Relaxed structures: Al2O3

One point defect at a time was put into Al2O3: Al vacancy (6-fold site); F interstitial; Li interstitial. The perfect cell has 30 atoms. Its lattice was held, and the atoms relaxed.

A neutral F interstitial in Al2O3 (C2/m), 30-atom cell, spin-polarized, relaxed in PBE:
31
Lattice="5.6714 -2.9407 0.0001 -4.2246 -1.4704 5.7896 -1.4468 -4.411 -5.7896" pbc="T T T"
Al -0.017 -4.402 -4.762
O -1.767 -4.397 -4.391
Al 2.79 -5.839 -3.987
O 1.452 -4.407 -3.719
F -1.18 -4.42 -2.337
O -2.998 -5.916 -2.019
O 2.702 -5.83 -2.034
Al 1.393 -7.394 -1.805
Al 1.396 -4.422 -1.769
O 0.282 -5.992 -1.662
O 0.313 -2.854 -1.667
Al -1.395 -5.79 -1.11
Al -1.383 -3.03 -1.122
O -1.569 -7.28 -0.093
O 4.119 -4.484 -0.108
O -1.467 -4.41 0.046
O -4.096 -4.417 0.077
O 1.501 -4.41 0.112
O 1.562 -1.466 0.097
Al 1.423 -5.896 1.049
Al 1.403 -2.934 1.059
Al -1.435 -1.505 1.764
O -0.155 -5.92 1.855
Al -1.323 -4.401 1.871
O -0.155 -2.887 1.878
O -2.728 -2.946 2.033
O 2.93 -2.946 2.025
O -1.441 -4.41 3.776
O 1.617 -4.416 3.998
Al -2.816 -2.908 3.994
Al 0.051 -4.413 4.802

A neutral Li interstitial in Al2O3 (C2/m), 30-atom cell, relaxed in PBE:
31
Lattice="5.6714 -2.9407 0.0001 -4.2246 -1.4704 5.7896 -1.4468 -4.411 -5.7896" pbc="T T T"
O -1.594 -4.403 -4.087
Al 2.834 -5.869 -3.962
O 1.396 -4.423 -3.76
Li -0.519 -4.408 -2.734
O -2.973 -5.872 -1.996
O 2.721 -5.866 -1.996
Al 1.329 -7.333 -1.838
O 0.146 -5.834 -1.797
O 0.14 -2.992 -1.789
Al 1.491 -4.416 -1.692
Al -1.457 -5.886 -0.977
Al -1.449 -2.946 -0.944
O -1.52 -7.359 -0.032
O 1.47 -7.279 0.013
O -1.524 -4.424 0.028
O 4.158 -4.396 -0.026
O 1.473 -1.538 0.012
O 1.488 -4.413 0.142
Al -4.225 -5.879 0.821
Al 1.383 -5.888 1.109
Al 1.403 -2.934 1.105
Al -1.365 -1.476 1.843
O -0.208 -5.895 1.874
Al -1.366 -4.411 1.873
O -0.184 -2.932 1.879
O 2.96 -2.923 2.04
O -2.741 -2.953 2.051
O -1.518 -4.434 3.797
O 1.6 -4.405 3.973
Al -2.914 -2.956 3.951
Al 0.021 -4.406 4.761
